Tetragonal ScGaAl2N4 from first principles

This crystal was derived from ScInAl2N4 (P4/mmm; itself made from ScN by substitution) by replacing In by Ga.

Method
We optimised the atoms and lattice with plane-wave r2SCAN in our DFT code, keeping the symmetry. We then ran the hybrid HSEsol (our DFT code) on the result. For comparison we relaxed it with the machine-learned potential PET-OMat-S.

Computing times, on virtual CPUs of a shared Intel Xeon (Granite Rapids) server
Method | k-points | One run
r2SCAN (our DFT code) | 8×8×3 | 20 s on 1 CPU
r2SCAN (VASP) | 8×8×3 | not given
SCAN (VASP) | 8×8×3 | not given
HSEsol (our DFT code) | 5×5×2 | 35 s on 1 CPU
PET-OMat-S | n/a | under 1 s on 1 CPU
One run is the wall time to compute the 8-atom cell from scratch, at fixed geometry with those k-points, plus any analysis of its bands, orbitals and charges, which differs between methods.

Properties
Property | r2SCAN | HSEsol | PET-OMat-S
Band gap (eV) | 1.23 | 1.88 | n/a
Formation energy (eV/atom) | −1.207 | n/a | −1.035
Volume per atom (Å³) | 9.44 | n/a | 9.68
Bulk modulus (GPa) | 241 | n/a | 214
Harmonic-mean hole mass (m_e) | 0.36 | n/a | n/a

In r2SCAN the gap is direct; the valence edge is mainly N p; the conduction edge is mainly Sc d. AM05 in the program VASP disagrees on the band gap, giving 0.67 eV.

Stability
At 0 K, r2SCAN finds no imaginary vibration at the zone centre.

Structure
data_ScGaAl2N4
_symmetry_space_group_name_H-M 'P4/mmm'
_symmetry_Int_Tables_number 123
_cell_length_a 3.009
_cell_length_b 3.009
_cell_length_c 8.343
_cell_angle_alpha 90
_cell_angle_beta 90
_cell_angle_gamma 90
loop_
_atom_site_label
_atom_site_fract_x
_atom_site_fract_y
_atom_site_fract_z
N1 0 0 0.5
N2 0.5 0.5 0.2598
N3 0 0 0
Al1 0 0 0.2593
Sc1 0.5 0.5 0
Ga1 0.5 0.5 0.5

Sc has 6 N at 2.13 to 2.17 Å; Al has 6 N at 2.01 to 2.16 Å; Ga has 6 N at 2.00 to 2.13 Å.